Crystal record: K6NbSbSe8 (R3)

This crystal was built from K3SbSe4 (R3c) by replacing 50% of the Sb by Nb in an ordered pattern.

How was it computed?
Structure relaxed by r2SCAN in the program VASP. Also run on that structure: the hybrid PBE0@PBE (GPAW). Relaxed separately: PBEsol (VASP) and the machine-learned potential PET-OMat-S.

Computing times, on virtual CPUs of a shared server
Method | k-points | One run
r2SCAN (VASP) | 4×4×4 | not given
r2SCAN (GPAW) | 4×4×4 | 7.1 min on 8 CPUs
PBEsol (VASP) | 4×4×4 | not given
r2SCAN+rVV10 (VASP) | 4×4×4 | not given
PBE0@PBE (GPAW) | 2×2×2 | 2.8 min on 4 CPUs
PET-OMat-S | n/a | under 1 s on 1 CPU
One run is the wall time to compute the 16-atom cell from scratch, at fixed geometry with those k-points, plus any analysis of its bands, orbitals and charges, which differs between methods.

What does the calculation predict?
Band gap (eV): r2SCAN gives 1.88, PBE0@PBE gives 3.11, PBEsol gives 1.43
Formation energy (eV/atom): r2SCAN gives −1.180, PBEsol gives −0.951, PET-OMat-S gives −0.988
Volume per atom (Å³): r2SCAN gives 32.57, PBEsol gives 31.35, PET-OMat-S gives 33.98
Bulk modulus (GPa): PET-OMat-S gives 14
Harmonic-mean electron mass (m_e): r2SCAN gives 0.621, PBEsol gives 0.488
Harmonic-mean hole mass (m_e): r2SCAN gives 1.40, PBEsol gives 1.31

In r2SCAN the gap is direct; the valence edge is mainly Se p; the conduction edge is mainly Se p and Sb s.

What is known of its stability?
At 0 K, PET-OMat-S finds no imaginary vibration at the zone centre. Its r2SCAN energy of mixing from K3SbSe4 and K3NbSe4 in the R3c structure is −3 meV/atom.

Where are the atoms?
Trigonal, R3 (No. 146, hexagonal axes), with a = 11.679 Å, c = 13.232 Å
K 9b (0.1196, 0.3233, 0.3254), 9b (0.3418, 0.2133, 0.1587)
Se 9b (0.0860, 0.2245, 0.0611), 3a (0, 0, 0.3162), 9b (0.1000, 0.5737, 0.2320), 3a (0, 0, 0.8220)
Nb 3a (0, 0, 0.0027)
Sb 3a (0, 0, 0.5043)

Sb has 4 Se at 2.49 to 2.51 Å.